Cubic NiSnC from first principles

This crystal was built from NiSiC (F-43m; itself made from NiSi2 by substitution) by replacing Si by Sn.

Method
The geometry is from PBEsol (VASP, 520 eV cutoff) under symmetry constraints. Values from the machine-learned potential MACE-MPA-0 and PBE (our DFT code) follow a separate relaxation.

Computing times, on virtual CPUs of a shared Intel Xeon (Granite Rapids) server
Method | k-points | One run
PBEsol (VASP) | 14×14×14 | not given
PBE (our DFT code) | 14×14×14 | 9.6 s on 1 CPU
r2SCAN (our DFT code) | 14×14×14 | 20 s on 1 CPU
MACE-MPA-0 | n/a | under 1 s on 1 CPU
One run is the wall time to compute the 3-atom cell from scratch, at fixed geometry with those k-points, plus any analysis of its bands, orbitals and charges, which differs between methods.

A machine-learned potential finds that this structure, once disturbed, distorts and gains at least 527 meV per atom. The density of states is a broadened average over interpolated bands, and can be 20% or more from the value at the Fermi level itself. The properties listed below are for a state with no moment on Ni. The formation energy's elemental references include diamond-cubic C. The Fermi velocity is from interpolated bands, which at times puts it 10 to 20% too low.

Structure
Cubic, F-43m (No. 216), with a = 5.504 Å
C 4d (1/4, 1/4, 3/4)
Sn 4c (1/4, 1/4, 1/4)
Ni 4a (0, 0, 0)

Properties
Property | PBEsol | MACE-MPA-0 | PBE
Formation energy (eV/atom) | 1.206 | 1.163 | 1.232
Volume per atom (Å³) | 13.90 | 14.21 | 14.55
Density of states at E_F (states/eV per atom) | 0.42 | n/a | 0.46
Highest phonon at Γ (cm⁻¹) | 253 | 249 | 237
Mean Fermi velocity (10⁵ m/s) | 5.2 | n/a | 5.1

It has no band gap in PBEsol, and the states at the Fermi level are mainly Ni d and C p. Local-orbital BLYP in the program SIESTA disagrees on the volume per atom, giving 15.80 Å³.

Stability
At 0 K, PBEsol finds it unstable, with imaginary vibration at the zone centre (down to 152i cm⁻¹). In PBEsol it is unstable against its elements.